Relaxed structures: AuCuBi

Films of AuCuBi with (100) faces were cut to different thicknesses. Each has the bulk's composition, and bare surfaces. Indices refer to the conventional cell of the ordered crystal (P4/nmm). The in-plane lattice was held at the bulk's, and all atoms relaxed.

AuCuBi (P4/nmm), relaxed in PBEsol (GPAW):
{"group": "P4/nmm", "origin": 2, "cell": {"a": 4.212, "c": 6.623}, "sites": [["Au", "2a", 0.25, 0.75, 0], ["Bi", "2c", 0.25, 0.25, 0.3315], ["Cu", "2c", 0.25, 0.25, 0.7505]]}

The (100) surface of AuCuBi (P4/nmm), 4.2 Å film, relaxed in PBEsol (GPAW):
6
Lattice="4.2122 0 0 0 6.622 0 0 0 15.1" pbc="T T F"
Au 2.106 6.549 6.399
Bi 0 2.104 6.664
Cu 0 4.94 6.752
Cu 2.106 1.682 8.348
Bi 2.106 4.518 8.436
Au 0 0.073 8.701

The (100) surface of AuCuBi (P4/nmm), 6.3 Å film, relaxed in PBEsol (GPAW):
9
Lattice="4.2122 0 0 0 6.622 0 0 0 17.2" pbc="T T F"
Bi 0 2.066 6.396
Au 2.106 0.004 6.559
Cu 0 4.955 6.829
Au 0 0.237 8.6
Cu 2.106 1.782 8.6
Bi 2.106 4.372 8.6
Cu 0 4.955 10.371
Au 2.106 0.004 10.641
Bi 0 2.066 10.804

The (100) surface of AuCuBi (P4/nmm), 8.4 Å film, relaxed in PBEsol (GPAW):
12
Lattice="4.2122 0 0 0 6.622 0 0 0 19.3" pbc="T T F"
Bi 0 2.044 6.443
Au 2.106 0.03 6.571
Cu 0 5.042 6.786
Bi 2.106 4.363 8.412
Cu 2.106 1.728 8.636
Au 0 0.212 8.735
Au 2.106 6.41 10.565
Cu 0 4.894 10.664
Bi 0 2.259 10.888
Cu 2.106 1.58 12.514
Au 0 6.592 12.729
Bi 2.106 4.578 12.857

The (100) surface of AuCuBi (P4/nmm), 10.5 Å film, relaxed in PBEsol (GPAW):
15
Lattice="4.2122 0 0 0 6.622 0 0 0 21.4" pbc="T T F"
Au 2.106 0.003 6.531
Bi 0 2.04 6.497
Cu 0 5.001 6.75
Bi 2.106 4.388 8.46
Cu 2.106 1.712 8.583
Au 0 0.116 8.726
Bi 0 2.256 10.7
Cu 0 4.977 10.7
Au 2.106 6.557 10.7
Au 0 0.116 12.674
Cu 2.106 1.712 12.817
Bi 2.106 4.388 12.94
Cu 0 5.001 14.65
Au 2.106 0.003 14.869
Bi 0 2.04 14.903
